Relaxed structures: Cu3Mo2O9

In Cu3Mo2O9, one O atom in 18 (site 3 of 9) was replaced by H, As or Br. All runs used one cell of 28 atoms, in which the atoms and the lattice relaxed.

Cu3Mo2O9 (P-1), spin-polarized, relaxed in r2SCAN:
{"group": "P-1", "cell": {"a": 7.309, "b": 7.759, "c": 8.056, "alpha": 65.88, "beta": 89.64, "gamma": 66.45}, "sites": [["Cu", "2i", 0.0726, 0.1532, 0.4716], ["Cu", "2i", 0.1267, 0.7888, 0.9067], ["Cu", "2i", 0.2906, 0.9007, 0.2657], ["Mo", "2i", 0.2053, 0.2867, 0.8108], ["Mo", "2i", 0.4361, 0.3308, 0.2911], ["O", "2i", 0.0343, 0.0109, 0.3373], ["O", "2i", 0.1082, 0.2865, 0.6128], ["O", "2i", 0.1151, 0.544, 0.7824], ["O", "2i", 0.1389, 0.1227, 0.0188], ["O", "2i", 0.2501, 0.5963, 0.1632], ["O", "2i", 0.3116, 0.1657, 0.3535], ["O", "2i", 0.3863, 0.7516, 0.8413], ["O", "2i", 0.4303, 0.6964, 0.5119], ["O", "2i", 0.4694, 0.1858, 0.8321]]}

Cu3Mo2O9 (P-1), spin-polarized, relaxed in PBEsol (doubtful):
{"group": "P-1", "cell": {"a": 7.297, "b": 7.818, "c": 8.067, "alpha": 65.92, "beta": 89.76, "gamma": 66.06}, "sites": [["Cu", "2i", 0.0743, 0.1501, 0.4784], ["Cu", "2i", 0.1271, 0.7835, 0.9015], ["Cu", "2i", 0.2962, 0.9094, 0.2688], ["Mo", "2i", 0.201, 0.2857, 0.8119], ["Mo", "2i", 0.4379, 0.3257, 0.2937], ["O", "2i", 0.0372, 0.0119, 0.3422], ["O", "2i", 0.0866, 0.2866, 0.6198], ["O", "2i", 0.1207, 0.5424, 0.7782], ["O", "2i", 0.1373, 0.1336, 0.0276], ["O", "2i", 0.2581, 0.5902, 0.1543], ["O", "2i", 0.306, 0.1682, 0.3601], ["O", "2i", 0.3791, 0.7698, 0.8302], ["O", "2i", 0.4336, 0.6936, 0.51], ["O", "2i", 0.4666, 0.1741, 0.83]]}

H substituting for O (site 3 of 9) in Cu3Mo2O9 (P-1), 1 in 18, spin-polarized, relaxed in r2SCAN:
28
Lattice="7.0404 0.0659 -0.1783 3.0406 7.2286 -0.1649 -0.0074 3.428 7.1674" pbc="T T T"
O 1.329 0.807 0.072
Cu 6.696 1.803 0.403
O 4.924 2.355 0.761
O 3.476 4.903 1.122
Mo 7.904 5.868 1.15
O 6.333 6.617 1.123
O 7.645 4.142 1.316
Cu 4.796 7.518 1.763
Mo 4.09 3.414 1.914
O 0.228 1.341 2.363
O 2.731 2.519 2.564
O 8.677 6.438 2.633
O 5.179 3.829 3.247
Cu 0.849 2.989 3.293
Cu 9.212 8.045 3.48
O 5.031 6.89 3.559
H 1.24 4.341 4.179
O 7.436 8.275 4.393
O 9.95 9.527 4.487
Mo 6.086 7.271 4.909
Cu 5.241 3.209 5.078
O 3.484 3.974 5.446
O 6.78 5.742 5.634
Mo 2.019 4.872 5.689
O 2.463 6.526 5.721
O 5.148 8.196 6.065
Cu 3.371 8.866 6.43
O 8.711 9.841 6.746

H substituting for O (site 3 of 9) in Cu3Mo2O9 (P-1), 1 in 18, spin-polarized, relaxed in PBEsol:
28
Lattice="7.0176 0.1601 -0.123 3.1278 7.3435 -0.057 0.0944 3.5472 7.196" pbc="T T T"
O 1.4 0.933 0.132
Cu 6.709 1.93 0.477
O 4.943 2.455 0.798
O 3.41 4.948 1.185
Mo 8.059 6.059 1.323
O 6.517 6.877 1.316
O 7.685 4.349 1.529
Cu 4.985 7.794 1.915
Mo 4.09 3.475 1.971
O 0.25 1.412 2.39
O 2.751 2.554 2.627
O 8.856 6.618 2.801
Cu 0.807 3.088 3.311
O 5.188 3.918 3.29
O 5.141 7.131 3.698
Cu 9.43 8.174 3.722
H 1.241 4.395 4.26
O 7.54 8.538 4.497
O 10.071 9.751 4.642
Mo 6.214 7.524 5.037
Cu 5.237 3.294 5.112
O 3.52 4.1 5.461
O 2.593 6.704 5.639
Mo 2.086 5.052 5.709
O 6.948 5.994 5.736
O 5.289 8.433 6.224
Cu 3.528 9.075 6.541
O 8.871 10.134 6.884

Br substituting for O (site 3 of 9) in Cu3Mo2O9 (P-1), 1 in 18, spin-polarized, relaxed in r2SCAN:
28
Lattice="7.2282 0.1687 -0.1184 3.2228 7.8743 0.1734 0.1034 4.0385 7.4904" pbc="T T T"
O 1.847 1.648 0.437
Cu 7.07 2.445 0.847
O 3.768 5.037 1.039
Mo 8.08 6.503 1.342
O 6.482 7.241 1.31
O 5.202 2.53 1.478
O 7.862 4.816 1.676
Mo 4.197 3.784 2.225
Cu 5.159 8.239 2.212
O 0.432 1.396 2.533
O 9.025 7.308 2.604
O 2.764 2.994 2.891
O 5.094 4.471 3.586
Cu 1.063 2.816 3.704
Cu 9.416 8.89 3.697
O 5.449 7.516 3.997
Br 8.188 5.195 4.737
O 7.783 8.98 4.706
O 10.045 10.363 4.849
Cu 5.419 3.668 5.297
Mo 6.296 8.286 5.345
O 3.051 7.459 5.99
O 5.281 9.593 6.005
O 4.134 4.85 6.152
Mo 2.702 5.812 6.326
O 6.71 7.131 6.622
Cu 3.458 9.636 6.716
O 9.013 10.701 7.193

Br substituting for O (site 3 of 9) in Cu3Mo2O9 (P-1), 1 in 18, spin-polarized, relaxed in PBEsol (doubtful):
28
Lattice="7.2799 0.2186 -0.0657 3.303 7.8221 0.1973 0.1866 4.0027 7.4352" pbc="T T T"
O 1.824 1.627 0.476
Cu 7.182 2.489 0.915
O 3.822 4.993 1.037
Mo 8.252 6.516 1.419
O 6.658 7.253 1.372
O 5.312 2.516 1.491
O 8.021 4.828 1.752
Mo 4.27 3.753 2.226
Cu 5.322 8.202 2.28
O 9.198 7.313 2.702
O 3.757 9.152 2.743
O 2.833 2.945 2.878
O 5.15 4.477 3.581
Cu 1.124 2.827 3.652
Cu 9.556 8.881 3.73
O 5.649 7.462 4.033
O 7.949 9.047 4.709
Br 8.209 5.162 4.783
O 10.208 10.298 4.84
Cu 5.493 3.675 5.276
Mo 6.475 8.302 5.352
O 3.071 7.388 5.931
O 5.408 9.575 5.996
O 4.133 4.774 6.097
Mo 2.706 5.744 6.275
O 6.942 7.187 6.647
Cu 3.599 9.569 6.673
O 9.234 10.694 7.2
